Relaxed structures: Ni8SiGe3

Hydrostatic pressure was applied to Ni8SiGe3. The atoms and the lattice relaxed at each pressure.

Ni8SiGe3 (P-6m2), at 4 GPa, relaxed in PBE (VASP):
{"group": "P-6m2", "cell": {"a": 3.976, "c": 10.062}, "sites": [["Ge", "1b", 0, 0, 0.5], ["Ge", "2h", "1/3", "2/3", 0.251], ["Ni", "1c", "1/3", "2/3", 0], ["Ni", "1d", "1/3", "2/3", 0.5], ["Ni", "2g", 0, 0, 0.2403], ["Ni", "2i", "2/3", "1/3", 0.1212], ["Ni", "2i", "2/3", "1/3", 0.3733], ["Si", "1a", 0, 0, 0]]}

Ni8SiGe3 (P-6m2), at 4 GPa, relaxed in r2SCAN (VASP):
{"group": "P-6m2", "cell": {"a": 3.931, "c": 9.955}, "sites": [["Ge", "1b", 0, 0, 0.5], ["Ge", "2h", "1/3", "2/3", 0.2508], ["Ni", "1c", "1/3", "2/3", 0], ["Ni", "1d", "1/3", "2/3", 0.5], ["Ni", "2g", 0, 0, 0.2407], ["Ni", "2i", "2/3", "1/3", 0.1212], ["Ni", "2i", "2/3", "1/3", 0.3734], ["Si", "1a", 0, 0, 0]]}

Ni8SiGe3 (P-6m2), at 8 GPa, relaxed in PBE (VASP):
{"group": "P-6m2", "cell": {"a": 3.954, "c": 9.98}, "sites": [["Ge", "1b", 0, 0, 0.5], ["Ge", "2h", "1/3", "2/3", 0.2508], ["Ni", "1c", "1/3", "2/3", 0], ["Ni", "1d", "1/3", "2/3", 0.5], ["Ni", "2g", 0, 0, 0.241], ["Ni", "2i", "2/3", "1/3", 0.1214], ["Ni", "2i", "2/3", "1/3", 0.3734], ["Si", "1a", 0, 0, 0]]}

Ni8SiGe3 (P-6m2), at 8 GPa, relaxed in r2SCAN (VASP):
{"group": "P-6m2", "cell": {"a": 3.911, "c": 9.883}, "sites": [["Ge", "1b", 0, 0, 0.5], ["Ge", "2h", "1/3", "2/3", 0.2506], ["Ni", "1c", "1/3", "2/3", 0], ["Ni", "1d", "1/3", "2/3", 0.5], ["Ni", "2g", 0, 0, 0.2412], ["Ni", "2i", "2/3", "1/3", 0.1213], ["Ni", "2i", "2/3", "1/3", 0.3735], ["Si", "1a", 0, 0, 0]]}

Ni8SiGe3 (P-6m2), at 12 GPa, relaxed in PBE (VASP):
{"group": "P-6m2", "cell": {"a": 3.934, "c": 9.908}, "sites": [["Ge", "1b", 0, 0, 0.5], ["Ge", "2h", "1/3", "2/3", 0.2507], ["Ni", "1c", "1/3", "2/3", 0], ["Ni", "1d", "1/3", "2/3", 0.5], ["Ni", "2g", 0, 0, 0.2416], ["Ni", "2i", "2/3", "1/3", 0.1215], ["Ni", "2i", "2/3", "1/3", 0.3735], ["Si", "1a", 0, 0, 0]]}

Ni8SiGe3 (P-6m2), at 12 GPa, relaxed in r2SCAN (VASP):
{"group": "P-6m2", "cell": {"a": 3.893, "c": 9.817}, "sites": [["Ge", "1b", 0, 0, 0.5], ["Ge", "2h", "1/3", "2/3", 0.2505], ["Ni", "1c", "1/3", "2/3", 0], ["Ni", "1d", "1/3", "2/3", 0.5], ["Ni", "2g", 0, 0, 0.2417], ["Ni", "2i", "2/3", "1/3", 0.1215], ["Ni", "2i", "2/3", "1/3", 0.3736], ["Si", "1a", 0, 0, 0]]}
